Relaxed structures: PdCd3

The outermost plane of Cd on both faces of a (111) film of PdCd3 was replaced by Al, Ag or Hg. The film has 12 atoms in its cell. They relaxed, at the in-plane lattice that an earlier step gave it.

A (111) film of PdCd3, about 7 Å thick, relaxed in PBEsol (VASP):
12
Lattice="5.8917 0 0 -2.9458 5.1024 0 0 0 17.81" pbc="T T F"
Cd 1.49 0.86 6.356
Cd 4.402 0.86 6.356
Cd 2.946 3.382 6.356
Pd 0 3.402 6.722
Cd 0 1.701 8.905
Pd 2.946 1.701 8.905
Cd -1.473 4.252 8.905
Cd 1.473 4.252 8.905
Pd 0 0 11.088
Cd 2.946 0.019 11.454
Cd 1.49 2.542 11.454
Cd 4.402 2.542 11.454

A (111) film of PdCd3, about 7 Å thick, with Al for the outermost Cd, relaxed in PBEsol (VASP):
12
Lattice="5.8917 0 0 -2.9458 5.1024 0 0 0 18.0968" pbc="T T F"
Al 1.519 0.877 6.681
Al 4.373 0.877 6.681
Al 2.946 3.348 6.681
Pd 0 3.402 6.745
Cd 0 1.701 9.048
Pd 2.946 1.701 9.048
Cd -1.473 4.252 9.048
Cd 1.473 4.252 9.048
Pd 0 0 11.352
Al 2.946 0.053 11.416
Al 1.519 2.525 11.416
Al 4.373 2.525 11.416

A (111) film of PdCd3, about 7 Å thick, with Ag for the outermost Cd, relaxed in PBEsol (VASP):
12
Lattice="5.8917 0 0 -2.9458 5.1024 0 0 0 18.0968" pbc="T T F"
Ag 1.486 0.858 6.75
Ag 4.406 0.858 6.75
Ag 2.946 3.386 6.75
Pd 0 3.402 6.913
Cd 0 1.701 9.048
Pd 2.946 1.701 9.048
Cd -1.473 4.252 9.048
Cd 1.473 4.252 9.048
Pd 0 0 11.183
Ag 2.946 0.015 11.347
Ag 1.486 2.544 11.347
Ag 4.406 2.544 11.347

A (111) film of PdCd3, about 7 Å thick, with Hg for the outermost Cd, relaxed in PBEsol (VASP):
12
Lattice="5.8917 0 0 -2.9458 5.1024 0 0 0 18.0968" pbc="T T F"
Hg 1.485 0.857 6.392
Hg 4.407 0.857 6.392
Hg 2.946 3.388 6.392
Pd 0 3.402 6.883
Cd 0 1.701 9.048
Pd 2.946 1.701 9.048
Cd -1.473 4.252 9.048
Cd 1.473 4.252 9.048
Pd 0 0 11.214
Hg 2.946 0.014 11.705
Hg 1.485 2.544 11.705
Hg 4.407 2.544 11.705
